Relaxed structures: Mg2SSe

In Mg2SSe, one Se atom in 8 was replaced by Cl or As. All runs used one cell of 32 atoms, in which the atoms and the lattice relaxed.

Cl substituting for Se in Mg2SSe (P-4m2), 1 in 8, relaxed in PBEsol:
{"group": "I-42m", "cell": {"a": 11.598, "c": 11.641}, "sites": [["Cl", "2a", 0, 0, 0], ["Mg", "8i", 0.1257, 0.1257, 0.6303], ["Mg", "8i", 0.1274, 0.1274, 0.1386], ["Mg", "16j", 0.1233, 0.3755, 0.3672], ["S", "16j", 0.0017, 0.2492, 0.7501], ["Se", "2b", 0, 0, 0.5], ["Se", "4c", 0, 0.5, 0], ["Se", "8i", 0.2471, 0.2471, 0.9989]]}

As substituting for Se in Mg2SSe (P-4m2), 1 in 8, spin-polarized, relaxed in PBEsol:
{"group": "I-42m", "cell": {"a": 11.513, "c": 11.771}, "sites": [["As", "2a", 0, 0, 0], ["Mg", "8i", 0.1228, 0.1228, 0.1395], ["Mg", "8i", 0.1268, 0.1268, 0.6289], ["Mg", "16j", 0.1227, 0.3731, 0.8695], ["S", "16j", 0.0004, 0.2518, 0.7454], ["Se", "2b", 0, 0, 0.5], ["Se", "4c", 0, 0.5, 0], ["Se", "8i", 0.2457, 0.2457, 0.0007]]}
